Relaxed structures: Cu3NbSe3Te

In Cu3NbSe3Te, every Cu atom was replaced by Ag or Au. Each began in the structure of Cu3NbSe3Te, and the atoms and the lattice relaxed within its symmetry.

Cu3NbSe3Te (R3m), relaxed in PBEsol (VASP):
{"group": "R3m", "cell": {"a": 8.086, "c": 9.617}, "sites": [["Cu", "9b", 0.0034, 0.5017, 0.6672], ["Nb", "3a", 0, 0, 0.168], ["Se", "9b", 0.1692, 0.3383, 0.7488], ["Te", "3a", 0, 0, 0.4432]]}

Cu3NbSe3Te (R3m), relaxed in LDA (Quantum ESPRESSO):
{"group": "R3m", "cell": {"a": 7.968, "c": 9.462}, "sites": [["Cu", "9b", 0.0048, 0.5024, 0.6668], ["Nb", "3a", 0, 0, 0.1684], ["Se", "9b", 0.1676, 0.3353, 0.7477], ["Te", "3a", 0, 0, 0.4473]]}

Cu3NbSe3Te (R3m), relaxed in vdW-DF (SIESTA):
{"group": "R3m", "cell": {"a": 8.531, "c": 10.187}, "sites": [["Cu", "9b", 0.0018, 0.5009, 0.6672], ["Nb", "3a", 0, 0, 0.1677], ["Se", "9b", 0.1732, 0.3463, 0.7514], ["Te", "3a", 0, 0, 0.4357]]}

Ag3NbSe3Te (R3m), relaxed in PBEsol (VASP):
{"group": "R3m", "cell": {"a": 8.813, "c": 10.255}, "sites": [["Ag", "9b", 0.168, 0.336, 0.0023], ["Nb", "3a", 0, 0, 0.1661], ["Se", "9b", 0.1811, 0.3621, 0.7516], ["Te", "3a", 0, 0, 0.4315]]}

Au3NbSe3Te (R3m), relaxed in PBEsol (VASP):
{"group": "R3m", "cell": {"a": 8.656, "c": 10.15}, "sites": [["Au", "9b", 0.1693, 0.3386, 0.0023], ["Nb", "3a", 0, 0, 0.1654], ["Se", "9b", 0.1768, 0.3537, 0.7497], ["Te", "3a", 0, 0, 0.4377]]}

Au3NbSe3Te (R3m), relaxed in LDA (Quantum ESPRESSO):
{"group": "R3m", "cell": {"a": 8.571, "c": 9.98}, "sites": [["Au", "9b", 0.1685, 0.337, 0.002], ["Nb", "3a", 0, 0, 0.1657], ["Se", "9b", 0.1758, 0.3516, 0.7482], ["Te", "3a", 0, 0, 0.4429]]}

Au3NbSe3Te (R3m), relaxed in vdW-DF (SIESTA):
{"group": "R3m", "cell": {"a": 9.15, "c": 10.665}, "sites": [["Au", "9b", 0.1733, 0.3465, 0.0013], ["Nb", "3a", 0, 0, 0.1665], ["Se", "9b", 0.1821, 0.3642, 0.75], ["Te", "3a", 0, 0, 0.4387]]}
